Ca2Pt2In (Immm)

This crystal was derived from Ca2Pt2Zn (Immm; itself a constructed crystal) by replacing Zn by In.

We optimised the atoms and lattice with plane-wave r2SCAN, keeping the symmetry. For comparison we relaxed it with the hybrid HISS+SOC, PBEsol and the machine-learned potential PET-OMat-S.

Computing times, on virtual CPUs of a shared AMD EPYC server
Method | k-points | One run
r2SCAN | 11×11×11 | 2.2 min on 1 CPU
PBEsol | 11×11×11 | 90 s on 1 CPU
r2SCAN+SOC | 11×11×11 | 2.4 min on 2 CPUs
HISS+SOC | 9×9×9 | 2.6 min on 16 CPUs
PET-OMat-S | n/a | under 1 s on 1 CPU
One run is the wall time to compute the 5-atom cell from scratch, at fixed geometry with those k-points, plus any analysis of its bands, orbitals and charges, which differs between methods.

HISS+SOC tends to make a metal's bands too wide and its moments too large, so a GGA is often nearer to measurement. HISS is a doubly range-separated hybrid on PBE, with exact exchange only at middle range. The density of states is a broadened average over interpolated bands, and can be 20% or more from the value at the Fermi level itself.

The crystal is orthorhombic (Immm). Its primitive cell in fractional coordinates:
a, b, c = 5.688, 5.688, 5.688 Å; α, β, γ = 134.07°, 118.22°, 80.31°
Ca 0.3011 0.3011 0
Ca 0.6989 0.6989 0
In 0 0.5 0.5
Pt 0.2692 0 0.2692
Pt 0.7308 0 0.7308

At 0 K, PBEsol finds no imaginary vibration at the zone centre.

Property | Method and value
Formation energy (eV/atom) | r2SCAN gives −0.967, PBEsol gives −0.850, PET-OMat-S gives −0.881
Volume per atom (Å³) | r2SCAN gives 22.54, HISS+SOC gives 22.62, PBEsol gives 22.02, PET-OMat-S gives 23.14
Bulk modulus (GPa) | r2SCAN gives 83, PBEsol gives 84, PET-OMat-S gives 75
Density of states at E_F (states/eV per atom) | r2SCAN gives 0.43, HISS+SOC gives 0.34, PBEsol gives 0.45
Shear modulus (GPa) | r2SCAN gives 34, PBEsol gives 35, PET-OMat-S gives 29
Debye temperature from elasticity (K) | r2SCAN gives 235, PBEsol gives 235, PET-OMat-S gives 218
Highest phonon at Γ (cm⁻¹) | PBEsol gives 212, PET-OMat-S gives 198

It has no band gap in r2SCAN. It has none in HISS+SOC either.

A sample of this composition has been made, with a cell that fits C2/c (Muts et al., 2007).